Relaxed structures: BaSr3O4

In BaSr3O4, one O atom in 16 (next to 2 Ba and 4 Sr) was replaced by Se or Br. All runs used one cell of 32 atoms, in which the atoms and the lattice relaxed.

BaSr3O4 (Pm-3m), relaxed in r2SCAN+rVV10:
{"group": "Pm-3m", "cell": {"a": 5.251}, "sites": [["Ba", "1a", 0, 0, 0], ["O", "1b", 0.5, 0.5, 0.5], ["O", "3d", 0, 0, 0.5], ["Sr", "3c", 0, 0.5, 0.5]]}

Se substituting for O (next to 2 Ba and 4 Sr) in BaSr3O4 (Pm-3m), 1 in 16, relaxed in r2SCAN:
{"group": "I4/mmm", "cell": {"a": 10.664, "c": 10.824}, "sites": [["Ba", "4d", 0, 0.5, 0.25], ["Ba", "4e", 0, 0, 0.2708], ["O", "2b", 0, 0, 0.5], ["O", "4c", 0, 0.5, 0], ["O", "8h", 0.2447, 0.2447, 0.5], ["O", "16n", 0, 0.2528, 0.254], ["Se", "2a", 0, 0, 0], ["Sr", "8f", 0.25, 0.25, 0.25], ["Sr", "8i", 0, 0.2692, 0], ["Sr", "8j", 0, 0.2497, 0.5]]}

Se substituting for O (next to 2 Ba and 4 Sr) in BaSr3O4 (Pm-3m), 1 in 16, relaxed in PBEsol:
{"group": "I4/mmm", "cell": {"a": 10.575, "c": 10.735}, "sites": [["Ba", "4d", 0, 0.5, 0.25], ["Ba", "4e", 0, 0, 0.2706], ["O", "2b", 0, 0, 0.5], ["O", "4c", 0, 0.5, 0], ["O", "8h", 0.2448, 0.2448, 0.5], ["O", "16n", 0, 0.2527, 0.2537], ["Se", "2a", 0, 0, 0], ["Sr", "8f", 0.25, 0.25, 0.25], ["Sr", "8i", 0, 0.269, 0], ["Sr", "8j", 0, 0.2498, 0.5]]}

Se substituting for O (next to 2 Ba and 4 Sr) in BaSr3O4 (Pm-3m), 1 in 16, relaxed in r2SCAN+rVV10:
{"group": "I4/mmm", "cell": {"a": 10.622, "c": 10.774}, "sites": [["Ba", "4d", 0, 0.5, 0.25], ["Ba", "4e", 0, 0, 0.2709], ["O", "2b", 0, 0, 0.5], ["O", "4c", 0, 0.5, 0], ["O", "8h", 0.2448, 0.2448, 0.5], ["O", "16n", 0, 0.2527, 0.2537], ["Se", "2a", 0, 0, 0], ["Sr", "8f", 0.25, 0.25, 0.25], ["Sr", "8i", 0, 0.2691, 0], ["Sr", "8j", 0, 0.2498, 0.5]]}

Br substituting for O (next to 2 Ba and 4 Sr) in BaSr3O4 (Pm-3m), 1 in 16, spin-polarized, relaxed in r2SCAN:
{"group": "I4/mmm", "cell": {"a": 10.636, "c": 10.794}, "sites": [["Ba", "4d", 0, 0.5, 0.25], ["Ba", "4e", 0, 0, 0.2727], ["Br", "2a", 0, 0, 0], ["O", "2b", 0, 0, 0.5], ["O", "4c", 0, 0.5, 0], ["O", "8h", 0.2473, 0.2473, 0.5], ["O", "16n", 0, 0.2509, 0.2505], ["Sr", "8f", 0.25, 0.25, 0.25], ["Sr", "8i", 0, 0.2729, 0], ["Sr", "8j", 0, 0.25, 0.5]]}

Br substituting for O (next to 2 Ba and 4 Sr) in BaSr3O4 (Pm-3m), 1 in 16, spin-polarized, relaxed in PBEsol:
{"group": "I4/mmm", "cell": {"a": 10.547, "c": 10.699}, "sites": [["Ba", "4d", 0, 0.5, 0.25], ["Ba", "4e", 0, 0, 0.2724], ["Br", "2a", 0, 0, 0], ["O", "2b", 0, 0, 0.5], ["O", "4c", 0, 0.5, 0], ["O", "8h", 0.2473, 0.2473, 0.5], ["O", "16n", 0, 0.2508, 0.2502], ["Sr", "8f", 0.25, 0.25, 0.25], ["Sr", "8i", 0, 0.2726, 0], ["Sr", "8j", 0, 0.25, 0.5]]}

Br substituting for O (next to 2 Ba and 4 Sr) in BaSr3O4 (Pm-3m), 1 in 16, spin-polarized, relaxed in r2SCAN+rVV10:
{"group": "I4/mmm", "cell": {"a": 10.594, "c": 10.745}, "sites": [["Ba", "4d", 0, 0.5, 0.25], ["Ba", "4e", 0, 0, 0.2727], ["Br", "2a", 0, 0, 0], ["O", "2b", 0, 0, 0.5], ["O", "4c", 0, 0.5, 0], ["O", "8h", 0.2473, 0.2473, 0.5], ["O", "16n", 0, 0.2508, 0.2503], ["Sr", "8f", 0.25, 0.25, 0.25], ["Sr", "8i", 0, 0.2727, 0], ["Sr", "8j", 0, 0.2501, 0.5]]}
